Relaxed structures: Ga3Se2S

Hydrostatic pressure was applied to Ga3Se2S. The atoms and the lattice relaxed at each pressure.

Ga3Se2S (P3m1), relaxed in HSE06+D3 (VASP):
{"group": "P3m1", "cell": {"a": 3.704, "c": 24.378}, "sites": [["Ga", "1a", 0, 0, 0.0537], ["Ga", "1a", 0, 0, 0.9533], ["Ga", "1b", "1/3", "2/3", 0.6131], ["Ga", "1b", "1/3", "2/3", 0.7135], ["Ga", "1c", "2/3", "1/3", 0.2833], ["Ga", "1c", "2/3", "1/3", 0.3841], ["S", "1b", "1/3", "2/3", 0.2419], ["S", "1b", "1/3", "2/3", 0.4255], ["Se", "1a", 0, 0, 0.5647], ["Se", "1a", 0, 0, 0.7619], ["Se", "1c", "2/3", "1/3", 0.102], ["Se", "1c", "2/3", "1/3", 0.9049]]}

Ga3Se2S (P3m1), at 2 GPa, relaxed in HSE06+D3 (VASP):
{"group": "P3m1", "cell": {"a": 3.662, "c": 23.139}, "sites": [["Ga", "1a", 0, 0, 0.0561], ["Ga", "1a", 0, 0, 0.9513], ["Ga", "1b", "1/3", "2/3", 0.6109], ["Ga", "1b", "1/3", "2/3", 0.7157], ["Ga", "1c", "2/3", "1/3", 0.2809], ["Ga", "1c", "2/3", "1/3", 0.3862], ["S", "1b", "1/3", "2/3", 0.2371], ["S", "1b", "1/3", "2/3", 0.43], ["Se", "1a", 0, 0, 0.5597], ["Se", "1a", 0, 0, 0.7669], ["Se", "1c", "2/3", "1/3", 0.1072], ["Se", "1c", "2/3", "1/3", 0.9]]}

Ga3Se2S (P3m1), at 2 GPa, relaxed in rev-vdW-DF2 (Quantum ESPRESSO):
{"group": "P3m1", "cell": {"a": 3.688, "c": 22.872}, "sites": [["Ga", "1a", 0, 0, 0.0566], ["Ga", "1a", 0, 0, 0.9507], ["Ga", "1b", "1/3", "2/3", 0.6101], ["Ga", "1b", "1/3", "2/3", 0.716], ["Ga", "1c", "2/3", "1/3", 0.2808], ["Ga", "1c", "2/3", "1/3", 0.3871], ["S", "1b", "1/3", "2/3", 0.2354], ["S", "1b", "1/3", "2/3", 0.4323], ["Se", "1a", 0, 0, 0.5577], ["Se", "1a", 0, 0, 0.7683], ["Se", "1c", "2/3", "1/3", 0.1088], ["Se", "1c", "2/3", "1/3", 0.8983]]}

Ga3Se2S (P3m1), at 2 GPa, relaxed in r2SCAN+D3(BJ) (VASP):
{"group": "P3m1", "cell": {"a": 3.661, "c": 22.943}, "sites": [["Ga", "1a", 0, 0, 0.0561], ["Ga", "1a", 0, 0, 0.9512], ["Ga", "1b", "1/3", "2/3", 0.6106], ["Ga", "1b", "1/3", "2/3", 0.7156], ["Ga", "1c", "2/3", "1/3", 0.2811], ["Ga", "1c", "2/3", "1/3", 0.3865], ["S", "1b", "1/3", "2/3", 0.2368], ["S", "1b", "1/3", "2/3", 0.4308], ["Se", "1a", 0, 0, 0.5589], ["Se", "1a", 0, 0, 0.7672], ["Se", "1c", "2/3", "1/3", 0.1077], ["Se", "1c", "2/3", "1/3", 0.8995]]}

Ga3Se2S (P3m1), at 4 GPa, relaxed in HSE06+D3 (VASP):
{"group": "P3m1", "cell": {"a": 3.631, "c": 22.591}, "sites": [["Ga", "1a", 0, 0, 0.0569], ["Ga", "1a", 0, 0, 0.9503], ["Ga", "1b", "1/3", "2/3", 0.6101], ["Ga", "1b", "1/3", "2/3", 0.7167], ["Ga", "1c", "2/3", "1/3", 0.2801], ["Ga", "1c", "2/3", "1/3", 0.3872], ["S", "1b", "1/3", "2/3", 0.235], ["S", "1b", "1/3", "2/3", 0.4322], ["Se", "1a", 0, 0, 0.5575], ["Se", "1a", 0, 0, 0.7693], ["Se", "1c", "2/3", "1/3", 0.1093], ["Se", "1c", "2/3", "1/3", 0.8976]]}

Ga3Se2S (P3m1), at 4 GPa, relaxed in rev-vdW-DF2 (Quantum ESPRESSO):
{"group": "P3m1", "cell": {"a": 3.652, "c": 22.411}, "sites": [["Ga", "1a", 0, 0, 0.0572], ["Ga", "1a", 0, 0, 0.9501], ["Ga", "1b", "1/3", "2/3", 0.6095], ["Ga", "1b", "1/3", "2/3", 0.7167], ["Ga", "1c", "2/3", "1/3", 0.2801], ["Ga", "1c", "2/3", "1/3", 0.3877], ["S", "1b", "1/3", "2/3", 0.2336], ["S", "1b", "1/3", "2/3", 0.4341], ["Se", "1a", 0, 0, 0.5558], ["Se", "1a", 0, 0, 0.7702], ["Se", "1c", "2/3", "1/3", 0.1106], ["Se", "1c", "2/3", "1/3", 0.8963]]}

Ga3Se2S (P3m1), at 4 GPa, relaxed in r2SCAN+D3(BJ) (VASP):
{"group": "P3m1", "cell": {"a": 3.63, "c": 22.493}, "sites": [["Ga", "1a", 0, 0, 0.0567], ["Ga", "1a", 0, 0, 0.9504], ["Ga", "1b", "1/3", "2/3", 0.6099], ["Ga", "1b", "1/3", "2/3", 0.7161], ["Ga", "1c", "2/3", "1/3", 0.2807], ["Ga", "1c", "2/3", "1/3", 0.3874], ["S", "1b", "1/3", "2/3", 0.2353], ["S", "1b", "1/3", "2/3", 0.4327], ["Se", "1a", 0, 0, 0.557], ["Se", "1a", 0, 0, 0.769], ["Se", "1c", "2/3", "1/3", 0.1094], ["Se", "1c", "2/3", "1/3", 0.8974]]}

Ga3Se2S (P3m1), at 8 GPa, relaxed in HSE06+D3 (VASP):
{"group": "P3m1", "cell": {"a": 3.575, "c": 21.979}, "sites": [["Ga", "1a", 0, 0, 0.0578], ["Ga", "1a", 0, 0, 0.9496], ["Ga", "1b", "1/3", "2/3", 0.6091], ["Ga", "1b", "1/3", "2/3", 0.7174], ["Ga", "1c", "2/3", "1/3", 0.2793], ["Ga", "1c", "2/3", "1/3", 0.3881], ["S", "1b", "1/3", "2/3", 0.2326], ["S", "1b", "1/3", "2/3", 0.4347], ["Se", "1a", 0, 0, 0.5546], ["Se", "1a", 0, 0, 0.7718], ["Se", "1c", "2/3", "1/3", 0.1121], ["Se", "1c", "2/3", "1/3", 0.895]]}

Ga3Se2S (P3m1), at 8 GPa, relaxed in rev-vdW-DF2 (Quantum ESPRESSO):
{"group": "P3m1", "cell": {"a": 3.591, "c": 21.838}, "sites": [["Ga", "1a", 0, 0, 0.0579], ["Ga", "1a", 0, 0, 0.9495], ["Ga", "1b", "1/3", "2/3", 0.6089], ["Ga", "1b", "1/3", "2/3", 0.7173], ["Ga", "1c", "2/3", "1/3", 0.2796], ["Ga", "1c", "2/3", "1/3", 0.3884], ["S", "1b", "1/3", "2/3", 0.2313], ["S", "1b", "1/3", "2/3", 0.4363], ["Se", "1a", 0, 0, 0.5534], ["Se", "1a", 0, 0, 0.7726], ["Se", "1c", "2/3", "1/3", 0.1129], ["Se", "1c", "2/3", "1/3", 0.8938]]}

Ga3Se2S (P3m1), at 8 GPa, relaxed in r2SCAN+D3(BJ) (VASP):
{"group": "P3m1", "cell": {"a": 3.576, "c": 21.898}, "sites": [["Ga", "1a", 0, 0, 0.0576], ["Ga", "1a", 0, 0, 0.9499], ["Ga", "1b", "1/3", "2/3", 0.6091], ["Ga", "1b", "1/3", "2/3", 0.7169], ["Ga", "1c", "2/3", "1/3", 0.2799], ["Ga", "1c", "2/3", "1/3", 0.3882], ["S", "1b", "1/3", "2/3", 0.2329], ["S", "1b", "1/3", "2/3", 0.4348], ["Se", "1a", 0, 0, 0.5545], ["Se", "1a", 0, 0, 0.7713], ["Se", "1c", "2/3", "1/3", 0.1119], ["Se", "1c", "2/3", "1/3", 0.8951]]}
